Cubic Cs2SrZnBr6 from first principles

Cs2SrZnBr6 was built from Cs2SrMgBr6 (Fm-3m) by replacing Mg by Zn.

HSE06: hybrid DFT (our DFT code), gave the structure
G0W0@HSE06: many-body GW (VASP), at the HSE06 geometry
r2SCAN: meta-GGA DFT (our DFT code), relaxed for itself

Computing times, on virtual CPUs of a shared AMD EPYC server
Method | k-points | One run
HSE06 (our DFT code) | 4×4×4 | 63 s on 2 CPUs
HSE06 (VASP) | 2×2×2 | not given
r2SCAN (our DFT code) | 4×4×4 | 27 s on 1 CPU
r2SCAN+rVV10 (our DFT code) | 4×4×4 | 16 s on 1 CPU
MS0 (VASP) | 4×4×4 | not given
CAM-B3LYP (VASP) | 2×2×2 | not given
G0W0@HSE06 (VASP) | 2×2×2 | not given
evGW0@r2SCAN (VASP) | 2×2×2 | not given
G0W0+BSE (VASP) | 3×3×3 | not given
One run is the wall time to compute the 10-atom cell from scratch, at fixed geometry with those k-points, plus any analysis of its bands, orbitals and charges, which differs between methods. Semilocal runs correct the energies, forces and stresses of HSE06 (VASP) and CAM-B3LYP (VASP) for a coarse k-mesh, and a single run's time leaves them out. The time of a method with +BSE in its name includes its semilocal bands and screening, but not the run whose gap it borrows.

The G0W0@HSE06 gap is rough, as its basis and k-mesh aren't fully converged. The formation energy's elemental references include the Br2 molecule.

Band gap (eV): HSE06 gives 4.13, G0W0@HSE06 gives 5.67, r2SCAN gives 3.58
Formation energy (eV/atom): HSE06 gives −1.810, r2SCAN gives −1.955
Volume per atom (Å³): HSE06 gives 35.87, r2SCAN gives 35.34
Harmonic-mean electron mass (m_e): r2SCAN gives 0.349
Highest TO phonon at Γ (cm⁻¹): HSE06 gives 173, r2SCAN gives 179

In HSE06 the gap is direct; the valence edge is mainly Br p. The self-consistent evGW0@r2SCAN in the program VASP gives a band gap of 5.72 eV. Excitons were added by the Bethe-Salpeter equation (G0W0+BSE, in VASP), on r2SCAN bands moved rigidly to the gap of G0W0@HSE06. The equation's k-mesh and limited bands can put its refractive index 5% off, or 10% near the absorption edge. Too narrow a borrowed gap puts the excitons too low by as much, and an index too high. In G0W0+BSE, the mean refractive index at 589 nm is 1.82.

At 0 K, HSE06 finds a vibration that is very soft or unstable, though AM05+U in the program VASP finds no imaginary vibration at the zone centre.

The crystal is cubic (Fm-3m). Its primitive cell in extended XYZ format, in Å:
10
Lattice="0 5.6393 5.6393 5.6393 0 5.6393 5.6393 5.6393 0" pbc="T T T"
Zn 5.639 5.639 5.639
Br 3.002 5.639 5.639
Br 8.276 5.639 5.639
Br 5.639 3.002 5.639
Br 5.639 8.276 5.639
Br 5.639 5.639 3.002
Br 5.639 5.639 8.276
Sr 0 0 0
Cs 2.82 2.82 2.82
Cs 8.459 8.459 8.459